Relaxed structures: MgAgF4

In MgAgF4, every Ag atom was replaced by Cu or Au. Each began in the structure of MgAgF4, and the atoms and the lattice relaxed within its symmetry.

MgAgF4 (P21/c), relaxed in MS1 (VASP):
{"group": "P2_1/c", "cell": {"a": 5.707, "b": 4.919, "c": 5.645, "beta": 107.04}, "sites": [["Ag", "2a", 0, 0, 0], ["F", "4e", 0.1529, 0.1708, 0.3596], ["F", "4e", 0.3844, 0.7482, 0.2181], ["Mg", "2d", 0.5, 0, 0.5]]}

MgAgF4 (P21/c), relaxed in HSE06 (our DFT code):
{"group": "P2_1/c", "cell": {"a": 5.744, "b": 4.911, "c": 5.627, "beta": 107.17}, "sites": [["Ag", "2a", 0, 0, 0], ["F", "4e", 0.1499, 0.1719, 0.3561], ["F", "4e", 0.3861, 0.748, 0.2182], ["Mg", "2d", 0.5, 0, 0.5]]}

MgAgF4 (P21/c), relaxed in LDA (SIESTA):
{"group": "P2_1/c", "cell": {"a": 5.184, "b": 4.97, "c": 5.304, "beta": 97.42}, "sites": [["Ag", "2a", 0, 0, 0], ["F", "4e", 0.152, 0.1543, 0.3606], ["F", "4e", 0.3696, 0.689, 0.2872], ["Mg", "2d", 0.5, 0, 0.5]]}

MgAuF4 (P21/c), relaxed in PBEsol (our DFT code) (doubtful: two programs disagree under PBEsol):
{"group": "P2_1/c", "cell": {"a": 5.59, "b": 4.967, "c": 5.561, "beta": 103.08}, "sites": [["Au", "2a", 0, 0, 0], ["F", "4e", 0.1456, 0.1595, 0.3586], ["F", "4e", 0.392, 0.7122, 0.2571], ["Mg", "2d", 0.5, 0, 0.5]]}

MgAuF4 (P21/c), relaxed in MS1 (VASP):
{"group": "P2_1/c", "cell": {"a": 5.674, "b": 4.984, "c": 5.58, "beta": 103.65}, "sites": [["Au", "2a", 0, 0, 0], ["F", "4e", 0.1457, 0.1591, 0.359], ["F", "4e", 0.3978, 0.7165, 0.2536], ["Mg", "2d", 0.5, 0, 0.5]]}

MgAuF4 (P21/c), relaxed in HSE06 (our DFT code):
{"group": "P2_1/c", "cell": {"a": 5.718, "b": 4.985, "c": 5.581, "beta": 104.07}, "sites": [["Au", "2a", 0, 0, 0], ["F", "4e", 0.1434, 0.1606, 0.3561], ["F", "4e", 0.399, 0.72, 0.2502], ["Mg", "2d", 0.5, 0, 0.5]]}

MgAuF4 (P21/c), relaxed in LDA (SIESTA):
{"group": "P2_1/c", "cell": {"a": 5.292, "b": 4.944, "c": 5.452, "beta": 99.88}, "sites": [["Au", "2a", 0, 0, 0], ["F", "4e", 0.1451, 0.1474, 0.3658], ["F", "4e", 0.3833, 0.6946, 0.2766], ["Mg", "2d", 0.5, 0, 0.5]]}

MgCuF4 (P21/c), held on the lattice of MgAgF4, spin-polarized, relaxed in r2SCAN (our DFT code) (doubtful: two programs disagree under PBEsol):
{"group": "P2_1/c", "cell": {"a": 5.49, "b": 4.934, "c": 5.519, "beta": 103.82}, "sites": [["Cu", "2a", 0, 0, 0], ["F", "4e", 0.1751, 0.2073, 0.4084], ["F", "4e", 0.3361, 0.6874, 0.6629], ["Mg", "2d", 0.5, 0, 0.5]]}

MgCuF4 (P21/c), held on the lattice of MgAgF4, spin-polarized, relaxed in PBEsol (our DFT code) (doubtful: two programs disagree under PBEsol):
{"group": "P2_1/c", "cell": {"a": 5.698, "b": 4.899, "c": 5.671, "beta": 108.1}, "sites": [["Cu", "2a", 0, 0, 0], ["F", "4e", 0.1747, 0.2138, 0.4036], ["F", "4e", 0.3344, 0.6863, 0.663], ["Mg", "2d", 0.5, 0, 0.5]]}

MgCuF4 (P21/c), held on the lattice of MgAgF4, spin-polarized, relaxed in HSE06 (our DFT code):
{"group": "P2_1/c", "cell": {"a": 5.743, "b": 4.909, "c": 5.628, "beta": 107.16}, "sites": [["Cu", "2a", 0, 0, 0], ["F", "4e", 0.1747, 0.2123, 0.4059], ["F", "4e", 0.3363, 0.6883, 0.6654], ["Mg", "2d", 0.5, 0, 0.5]]}
